Computed properties of In4CoCu3 (Pmm2)

In4CoCu3 was built from Ir4CoCu3 (Pmm2; itself made from Ir by substitution) by replacing Ir by In.

PBE: plane-wave DFT (VASP), gave the structure
PET-OMat-S: machine-learned potential, relaxed for itself

Computing times, on virtual CPUs of a shared server
Method | k-points | One run
PBE (VASP) | 12×9×3 | 3 min on 8 CPUs
PET-OMat-S | n/a | under 1 s on 1 CPU
One run is the wall time to compute the 8-atom cell from scratch, at fixed geometry with those k-points, plus any analysis of its bands, orbitals and charges, which differs between methods.

An atom moved by 1.1 Å as the cell relaxed, so its bonds may not be those that it was built with. The cell's proportions changed by 77% as it relaxed. A machine-learned potential finds that this structure, once disturbed, distorts and gains at least 15 meV per atom. The relaxed crystal lies within 0.1 Å of the higher symmetry P4mm. In a test of crystals so near a higher symmetry, about one in twenty had stopped over 1 meV per atom short of its minimum. The density of states is a broadened average over interpolated bands, and can be 20% or more from the value at the Fermi level itself. The spins were started parallel, and another order may lie lower.

The crystal is orthorhombic (Pmm2). Its primitive cell in POSCAR format:
In4CoCu3
1.0
3.0995 0 0
0 3.1268 0
0 0 15.3745
Co Cu In
1 3 4
Direct
0.5 0.5 0.5661
0 0 0.3156
0 0 0.4819
0.5 0.5 0.3994
0 0 0.0276
0 0 0.6667
0.5 0.5 0.8415
0.5 0.5 0.2012

Property | PBE | PET-OMat-S
Formation energy (eV/atom) | 0.122 | 0.117
Spin moment per atom (μB) | 0.12 | n/a
Volume per atom (Å³) | 18.63 | 18.54
Density of states at E_F (states/eV per atom) | 0.64 | n/a

It has no band gap in PBE. Local-orbital PBE in the program CP2K has no result, as it failed a test of convergence.

At 0 K, PET-OMat-S finds a vibration that is very soft or unstable. In PBE it is unstable against its elements.